FeVCrO4 (Imma)

The starting structure is that of NiCr2O4 (C2/m), with the Cr on one of its sites replaced by V, and Ni replaced by Fe.

Method
VASP relaxed the atoms and the lattice in PBE+U, with PBE PAW potentials (O, V_pv, Cr_pv, Fe_pv), a 520 eV cutoff, Gaussian smearing of 0.05 eV, U = 3.25 eV on V d, U = 3.7 eV on Cr d, U = 5.3 eV on Fe d and 5×5×5 k-points along the computed cell's own vectors. r2SCAN was run once at that geometry, with no U, from the same starting spins. Its potential for Cr has the 3p shell in the core. The spins are collinear and spin–orbit coupling is left out, so no moment has an orbital part. An atom's moment is the part within a sphere round it, so the atoms' moments needn't add up to the cell's. In a test, such moments on V to Ni lay typically 0.2 to 0.4 μB from measured ordered moments. In a test, a search of spin orders like the one below ended with antiparallel spins for three in four known antiferromagnets, and with parallel ones for seven in eight ferromagnets.

Computing times, on virtual CPUs of a shared server
Method | k-points | Work | Runs | Total CPU time
PBE+U (VASP) | 5×5×5 | 1 cell of 14 atoms, relaxed | 14 | 6.2 h
r2SCAN (VASP) | 5×5×5 | 1 cell of 14 atoms, fixed geometry | 1 | 3.1 h
A total includes any relaxation, mostly from another method's geometry, and further runs for band edges, spin states, other properties or references, whose cells and meshes can differ.

The PBE+U formation energy is against the pure elements, each relaxed by the same method but with no U on V, Cr or Fe. It includes the fitted corrections of Wang et al. (2021) that the Materials Project uses: −0.687 eV for each O, −1.700 eV for each V, −1.999 eV for each Cr and −2.256 eV for each Fe. In a test on known compounds, such values lay typically 0.05 eV per atom from measured enthalpies, and over 0.18 in one case of ten. It doesn't show whether the crystal is stable against other compounds.

Structure
The crystal is orthorhombic (Imma). Its 14-atom cell in POSCAR format:
FeVCrO4
1.0
5.1966 -3.0701 -0.2034
5.1966 3.0701 -0.2034
-3.3964 0 5.0824
O V Cr Fe
8 2 2 2
Direct
0.2418 0.2418 0.2689
0.2238 0.7859 0.2548
0.7859 0.2238 0.2548
0.7582 0.7582 0.7311
0.7582 0.7582 0.2853
0.7762 0.2141 0.7452
0.2418 0.2418 0.7147
0.2141 0.7762 0.7452
0.5 0 0.5
0 0.5 0.5
0 0 0.5
0 0 0
0.6227 0.6227 0.8727
0.3773 0.3773 0.1273

Spin moments in μB, in the same order of atoms:
PBE+U: 0.01 0.00 0.00 −0.02 −0.02 −0.04 0.01 −0.04 −1.87 −1.87 2.94 2.94 −3.72 3.72
r2SCAN: 0.08 0.05 0.05 −0.04 −0.04 −0.06 0.08 −0.06 −1.91 −1.91 2.85 2.85 −3.64 3.70

Results
Property | Method and value
Net spin moment of the 14-atom cell | PBE+U gives 2.00 μB, r2SCAN gives 1.84 μB
Formation energy | PBE+U gives −2.221 eV/atom
Volume | PBE+U gives 11.28 Å³ per atom

In PBE+U the state given has antiparallel spins that don't cancel, and a gap at the computed k-points. Its spins started with sizes of 3 μB on V, 4 μB on Cr and 5 μB on Fe. The crystal was first relaxed from a start with parallel spins, and two other patterns of signs were then tried at that geometry. The lower lay 28 meV per atom of Cr, Fe or V below the first state, so it was relaxed in its turn and is the one given. The first had parallel spins, with a net moment of 18.00 μB for this cell. An order that wasn't tried may lie lower. The relaxation kept the symmetry of the atoms and their starting spins. Any distortions of under 0.02 Å were then averaged out. The crystal started in the space group C2/m and ended in Imma. That change may belong to this one state at 0 K, and need not be seen in a sample.